Relaxed structures: Cr3WMo2N6

A uniaxial stress strained Cr3WMo2N6 along [010]. Positive strain is tensile. Indices refer to the conventional cell of the ordered crystal (Cm). The atoms and the rest of the lattice relaxed, so that the only stress is the imposed one.

Cr3WMo2N6 (Cm), -1% uniaxial strain along [010], relaxed in PBEsol (VASP):
{"group": "Cm", "cell": {"a": 11.823, "b": 2.735, "c": 7.253, "beta": 114.42}, "sites": [["Cr", "2a", 0.1654, 0, 0.836], ["Cr", "2a", 0.167, 0.5, 0.3184], ["Cr", "2a", 0.3344, 0.5, 0.1731], ["Mo", "2a", 0.0009, 0.5, 0.4932], ["Mo", "2a", 0.0018, 0, 0.0035], ["N", "2a", 0.032, 0, 0.3017], ["N", "2a", 0.1471, 0.5, 0.0283], ["N", "2a", 0.1912, 0.5, 0.643], ["N", "2a", 0.3005, 0, 0.3581], ["N", "2a", 0.3538, 0, 0.9811], ["N", "2a", 0.475, 0.5, 0.6939], ["W", "2a", 0.3309, 0, 0.6697]]}

Cr3WMo2N6 (Cm), -2% uniaxial strain along [010], relaxed in PBEsol (VASP):
{"group": "Cm", "cell": {"a": 11.85, "b": 2.708, "c": 7.27, "beta": 114.4}, "sites": [["Cr", "2a", 0.1654, 0, 0.8363], ["Cr", "2a", 0.1668, 0.5, 0.3176], ["Cr", "2a", 0.3345, 0.5, 0.173], ["Mo", "2a", 0.0009, 0.5, 0.4933], ["Mo", "2a", 0.0018, 0, 0.0037], ["N", "2a", 0.0319, 0, 0.3009], ["N", "2a", 0.1476, 0.5, 0.0292], ["N", "2a", 0.1905, 0.5, 0.6423], ["N", "2a", 0.3009, 0, 0.3588], ["N", "2a", 0.3534, 0, 0.9804], ["N", "2a", 0.4755, 0.5, 0.6951], ["W", "2a", 0.3307, 0, 0.6694]]}

Cr3WMo2N6 (Cm), -3% uniaxial strain along [010], relaxed in PBEsol (VASP):
{"group": "Cm", "cell": {"a": 11.876, "b": 2.68, "c": 7.287, "beta": 114.36}, "sites": [["Cr", "2a", 0.1654, 0, 0.8363], ["Cr", "2a", 0.1665, 0.5, 0.3165], ["Cr", "2a", 0.3346, 0.5, 0.1731], ["Mo", "2a", 0.001, 0.5, 0.4934], ["Mo", "2a", 0.0018, 0, 0.0039], ["N", "2a", 0.0317, 0, 0.3001], ["N", "2a", 0.1483, 0.5, 0.0301], ["N", "2a", 0.1899, 0.5, 0.6417], ["N", "2a", 0.3011, 0, 0.3596], ["N", "2a", 0.353, 0, 0.9798], ["N", "2a", 0.4761, 0.5, 0.6962], ["W", "2a", 0.3306, 0, 0.6693]]}

Cr3WMo2N6 (Cm), -3% uniaxial strain along [010], other dimensions held, relaxed in PBEsol (VASP):
{"group": "Cm", "cell": {"a": 11.795, "b": 2.68, "c": 7.236, "beta": 114.45}, "sites": [["Cr", "2a", 0.1656, 0, 0.8364], ["Cr", "2a", 0.1669, 0.5, 0.3187], ["Cr", "2a", 0.3345, 0.5, 0.1727], ["Mo", "2a", 0.0006, 0.5, 0.493], ["Mo", "2a", 0.002, 0, 0.0037], ["N", "2a", 0.0317, 0, 0.3005], ["N", "2a", 0.148, 0.5, 0.0299], ["N", "2a", 0.19, 0.5, 0.6418], ["N", "2a", 0.301, 0, 0.3586], ["N", "2a", 0.3532, 0, 0.98], ["N", "2a", 0.476, 0.5, 0.6958], ["W", "2a", 0.3305, 0, 0.6688]]}
